Relaxed structures: Sb

The crystal structure of Sb was changed from R-3m to Im-3m, P63/mmc, P21/m or Pm-3m. The composition was held, and the atoms and the lattice relaxed within each structure's symmetry.

Sb (P63/mmc), unstable to distortion according to a learned potential, relaxed in PBE+D3(BJ) (VASP):
{"group": "P6_3/mmc", "cell": {"a": 4.043, "c": 4.046}, "sites": [["Sb", "2c", "1/3", "2/3", 0.25]]}
